Relaxed structures: TaNbCo6Al4

Biaxial strain was applied to TaNbCo6Al4 in the (001) plane. Positive strain is tensile. The atoms and the rest of the lattice relaxed, so that the only stress is the imposed one.

TaNbCo6Al4 (I4/mmm), relaxed in HSEsol:
{"group": "I4/mmm", "cell": {"a": 3.885, "c": 18.604}, "sites": [["Al", "4e", 0, 0, 0.1725], ["Al", "4e", 0, 0, 0.3275], ["Co", "4d", 0, 0.5, 0.25], ["Co", "8g", 0, 0.5, 0.0973], ["Nb", "2b", 0, 0, 0.5], ["Ta", "2a", 0, 0, 0]]}

TaNbCo6Al4 (I4/mmm), -0.75% biaxial strain in the (001) plane, relaxed in r2SCAN:
{"group": "I4/mmm", "cell": {"a": 3.908, "c": 18.879}, "sites": [["Al", "4e", 0, 0, 0.1726], ["Al", "4e", 0, 0, 0.3274], ["Co", "4d", 0, 0.5, 0.25], ["Co", "8g", 0, 0.5, 0.0962], ["Nb", "2b", 0, 0, 0.5], ["Ta", "2a", 0, 0, 0]]}

TaNbCo6Al4 (I4/mmm), -0.75% biaxial strain in the (001) plane, relaxed in PBEsol:
{"group": "I4/mmm", "cell": {"a": 3.898, "c": 18.865}, "sites": [["Al", "4e", 0, 0, 0.1722], ["Al", "4e", 0, 0, 0.3278], ["Co", "4d", 0, 0.5, 0.25], ["Co", "8g", 0, 0.5, 0.0953], ["Nb", "2b", 0, 0, 0.5], ["Ta", "2a", 0, 0, 0]]}

TaNbCo6Al4 (I4/mmm), -0.75% biaxial strain in the (001) plane, relaxed in r2SCAN+rVV10:
{"group": "I4/mmm", "cell": {"a": 3.898, "c": 18.84}, "sites": [["Al", "4e", 0, 0, 0.1726], ["Al", "4e", 0, 0, 0.3274], ["Co", "4d", 0, 0.5, 0.25], ["Co", "8g", 0, 0.5, 0.0962], ["Nb", "2b", 0, 0, 0.5], ["Ta", "2a", 0, 0, 0]]}

TaNbCo6Al4 (I4/mmm), -0.75% biaxial strain in the (001) plane, relaxed in HSEsol:
{"group": "I4/mmm", "cell": {"a": 3.856, "c": 18.7}, "sites": [["Al", "4e", 0, 0, 0.1725], ["Al", "4e", 0, 0, 0.3275], ["Co", "4d", 0, 0.5, 0.25], ["Co", "8g", 0, 0.5, 0.0973], ["Nb", "2b", 0, 0, 0.5], ["Ta", "2a", 0, 0, 0]]}

TaNbCo6Al4 (I4/mmm), -1.5% biaxial strain in the (001) plane, relaxed in r2SCAN:
{"group": "I4/mmm", "cell": {"a": 3.878, "c": 18.998}, "sites": [["Al", "4e", 0, 0, 0.1726], ["Al", "4e", 0, 0, 0.3274], ["Co", "4d", 0, 0.5, 0.25], ["Co", "8g", 0, 0.5, 0.0962], ["Nb", "2b", 0, 0, 0.5], ["Ta", "2a", 0, 0, 0]]}

TaNbCo6Al4 (I4/mmm), -1.5% biaxial strain in the (001) plane, relaxed in PBEsol:
{"group": "I4/mmm", "cell": {"a": 3.868, "c": 18.989}, "sites": [["Al", "4e", 0, 0, 0.1722], ["Al", "4e", 0, 0, 0.3278], ["Co", "4d", 0, 0.5, 0.25], ["Co", "8g", 0, 0.5, 0.0952], ["Nb", "2b", 0, 0, 0.5], ["Ta", "2a", 0, 0, 0]]}

TaNbCo6Al4 (I4/mmm), -1.5% biaxial strain in the (001) plane, relaxed in r2SCAN+rVV10:
{"group": "I4/mmm", "cell": {"a": 3.868, "c": 18.96}, "sites": [["Al", "4e", 0, 0, 0.1725], ["Al", "4e", 0, 0, 0.3275], ["Co", "4d", 0, 0.5, 0.25], ["Co", "8g", 0, 0.5, 0.0961], ["Nb", "2b", 0, 0, 0.5], ["Ta", "2a", 0, 0, 0]]}

TaNbCo6Al4 (I4/mmm), -1.5% biaxial strain in the (001) plane, relaxed in HSEsol:
{"group": "I4/mmm", "cell": {"a": 3.827, "c": 18.8}, "sites": [["Al", "4e", 0, 0, 0.1724], ["Al", "4e", 0, 0, 0.3276], ["Co", "4d", 0, 0.5, 0.25], ["Co", "8g", 0, 0.5, 0.0973], ["Nb", "2b", 0, 0, 0.5], ["Ta", "2a", 0, 0, 0]]}

TaNbCo6Al4 (I4/mmm), -2.25% biaxial strain in the (001) plane, relaxed in r2SCAN:
{"group": "I4/mmm", "cell": {"a": 3.849, "c": 19.123}, "sites": [["Al", "4e", 0, 0, 0.1726], ["Al", "4e", 0, 0, 0.3275], ["Co", "4d", 0, 0.5, 0.25], ["Co", "8g", 0, 0.5, 0.0961], ["Nb", "2b", 0, 0, 0.5], ["Ta", "2a", 0, 0, 0]]}

TaNbCo6Al4 (I4/mmm), -2.25% biaxial strain in the (001) plane, relaxed in PBEsol:
{"group": "I4/mmm", "cell": {"a": 3.839, "c": 19.118}, "sites": [["Al", "4e", 0, 0, 0.1722], ["Al", "4e", 0, 0, 0.3278], ["Co", "4d", 0, 0.5, 0.25], ["Co", "8g", 0, 0.5, 0.0951], ["Nb", "2b", 0, 0, 0.5], ["Ta", "2a", 0, 0, 0]]}

TaNbCo6Al4 (I4/mmm), -2.25% biaxial strain in the (001) plane, relaxed in r2SCAN+rVV10:
{"group": "I4/mmm", "cell": {"a": 3.839, "c": 19.085}, "sites": [["Al", "4e", 0, 0, 0.1725], ["Al", "4e", 0, 0, 0.3275], ["Co", "4d", 0, 0.5, 0.25], ["Co", "8g", 0, 0.5, 0.0961], ["Nb", "2b", 0, 0, 0.5], ["Ta", "2a", 0, 0, 0]]}

TaNbCo6Al4 (I4/mmm), -2.25% biaxial strain in the (001) plane, relaxed in HSEsol:
{"group": "I4/mmm", "cell": {"a": 3.798, "c": 18.903}, "sites": [["Al", "4e", 0, 0, 0.1724], ["Al", "4e", 0, 0, 0.3276], ["Co", "4d", 0, 0.5, 0.25], ["Co", "8g", 0, 0.5, 0.0972], ["Nb", "2b", 0, 0, 0.5], ["Ta", "2a", 0, 0, 0]]}

TaNbCo6Al4 (I4/mmm), -2.25% biaxial strain in the (001) plane, relaxed in HSE06:
{"group": "I4/mmm", "cell": {"a": 3.827, "c": 19.035}, "sites": [["Al", "4e", 0, 0, 0.1724], ["Al", "4e", 0, 0, 0.3276], ["Co", "4d", 0, 0.5, 0.25], ["Co", "8g", 0, 0.5, 0.0974], ["Nb", "2b", 0, 0, 0.5], ["Ta", "2a", 0, 0, 0]]}

TaNbCo6Al4 (I4/mmm), -2.25% biaxial strain in the (001) plane, other dimensions held, relaxed in r2SCAN:
{"group": "I4/mmm", "cell": {"a": 3.849, "c": 18.766}, "sites": [["Al", "4e", 0, 0, 0.1727], ["Al", "4e", 0, 0, 0.3273], ["Co", "4d", 0, 0.5, 0.25], ["Co", "8g", 0, 0.5, 0.0965], ["Nb", "2b", 0, 0, 0.5], ["Ta", "2a", 0, 0, 0]]}

TaNbCo6Al4 (I4/mmm), -2.25% biaxial strain in the (001) plane, other dimensions held, relaxed in PBEsol:
{"group": "I4/mmm", "cell": {"a": 3.839, "c": 18.742}, "sites": [["Al", "4e", 0, 0, 0.1724], ["Al", "4e", 0, 0, 0.3277], ["Co", "4d", 0, 0.5, 0.25], ["Co", "8g", 0, 0.5, 0.0956], ["Nb", "2b", 0, 0, 0.5], ["Ta", "2a", 0, 0, 0]]}

TaNbCo6Al4 (I4/mmm), -2.25% biaxial strain in the (001) plane, other dimensions held, relaxed in r2SCAN+rVV10:
{"group": "I4/mmm", "cell": {"a": 3.839, "c": 18.727}, "sites": [["Al", "4e", 0, 0, 0.1726], ["Al", "4e", 0, 0, 0.3274], ["Co", "4d", 0, 0.5, 0.25], ["Co", "8g", 0, 0.5, 0.0964], ["Nb", "2b", 0, 0, 0.5], ["Ta", "2a", 0, 0, 0]]}

TaNbCo6Al4 (I4/mmm), -2.25% biaxial strain in the (001) plane, other dimensions held, relaxed in HSEsol:
{"group": "I4/mmm", "cell": {"a": 3.798, "c": 18.605}, "sites": [["Al", "4e", 0, 0, 0.1725], ["Al", "4e", 0, 0, 0.3275], ["Co", "4d", 0, 0.5, 0.25], ["Co", "8g", 0, 0.5, 0.0975], ["Nb", "2b", 0, 0, 0.5], ["Ta", "2a", 0, 0, 0]]}
